Relaxed structures: PrInSe2

In PrInSe2, every Pr atom was replaced by Sc, Y or Lu. Each began in the structure of PrInSe2, and the atoms and the lattice relaxed within its symmetry.

PrInSe2 (Amm2), spin-polarized, relaxed in HSE06 (our DFT code):
{"group": "Amm2", "cell": {"a": 4.391, "b": 4.126, "c": 11.253}, "sites": [["In", "2b", 0.5, 0, 0.7657], ["Pr", "2a", 0, 0, 0.9761], ["Se", "2a", 0, 0, 0.2614], ["Se", "2b", 0.5, 0, 0.532]]}

ScInSe2 (Amm2), relaxed in r2SCAN (VASP):
{"group": "Amm2", "cell": {"a": 4.106, "b": 3.896, "c": 11.506}, "sites": [["In", "2b", 0.5, 0, 0.7652], ["Sc", "2a", 0, 0, 0.9571], ["Se", "2a", 0, 0, 0.2772], ["Se", "2b", 0.5, 0, 0.5357]]}

ScInSe2 (Amm2), relaxed in HSE06 (our DFT code):
{"group": "Amm2", "cell": {"a": 4.101, "b": 3.885, "c": 11.467}, "sites": [["In", "2b", 0.5, 0, 0.7652], ["Sc", "2a", 0, 0, 0.9567], ["Se", "2a", 0, 0, 0.2779], ["Se", "2b", 0.5, 0, 0.5354]]}

YInSe2 (Amm2), relaxed in r2SCAN (VASP):
{"group": "Amm2", "cell": {"a": 4.253, "b": 4.056, "c": 11.258}, "sites": [["In", "2b", 0.5, 0, 0.7679], ["Se", "2a", 0, 0, 0.262], ["Se", "2b", 0.5, 0, 0.5345], ["Y", "2a", 0, 0, 0.9708]]}

YInSe2 (Amm2), relaxed in HSE06 (our DFT code):
{"group": "Amm2", "cell": {"a": 4.253, "b": 4.041, "c": 11.223}, "sites": [["In", "2b", 0.5, 0, 0.7675], ["Se", "2a", 0, 0, 0.2631], ["Se", "2b", 0.5, 0, 0.534], ["Y", "2a", 0, 0, 0.9706]]}

LuInSe2 (Amm2), relaxed in r2SCAN (VASP):
{"group": "Amm2", "cell": {"a": 4.201, "b": 4.001, "c": 11.252}, "sites": [["In", "2b", 0.5, 0, 0.7684], ["Lu", "2a", 0, 0, 0.9666], ["Se", "2a", 0, 0, 0.2654], ["Se", "2b", 0.5, 0, 0.5348]]}

LuInSe2 (Amm2), relaxed in HSE06 (our DFT code):
{"group": "Amm2", "cell": {"a": 4.214, "b": 3.998, "c": 11.228}, "sites": [["In", "2b", 0.5, 0, 0.1756], ["Lu", "2a", 0, 0, 0.9763], ["Se", "2a", 0, 0, 0.6776], ["Se", "2b", 0.5, 0, 0.4092]]}

ScInSe2 (Amm2), held on the lattice of PrInSe2, relaxed in PBEsol (our DFT code):
{"group": "Amm2", "cell": {"a": 4.369, "b": 4.027, "c": 11.128}, "sites": [["In", "2b", 0.5, 0, 0.176], ["Sc", "2a", 0, 0, 0.9854], ["Se", "2a", 0, 0, 0.6646], ["Se", "2b", 0.5, 0, 0.4127]]}

ScInSe2 (Amm2), held on the lattice of PrInSe2, relaxed in r2SCAN (VASP):
{"group": "Amm2", "cell": {"a": 4.413, "b": 4.112, "c": 11.473}, "sites": [["In", "2b", 0.5, 0, 0.1791], ["Sc", "2a", 0, 0, 0.9909], ["Se", "2a", 0, 0, 0.6599], ["Se", "2b", 0.5, 0, 0.4088]]}

ScInSe2 (Amm2), held on the lattice of PrInSe2, relaxed in HSE06 (our DFT code):
{"group": "Amm2", "cell": {"a": 4.39, "b": 4.126, "c": 11.254}, "sites": [["In", "2b", 0.5, 0, 0.7654], ["Sc", "2a", 0, 0, 0.9548], ["Se", "2a", 0, 0, 0.2818], ["Se", "2b", 0.5, 0, 0.5332]]}
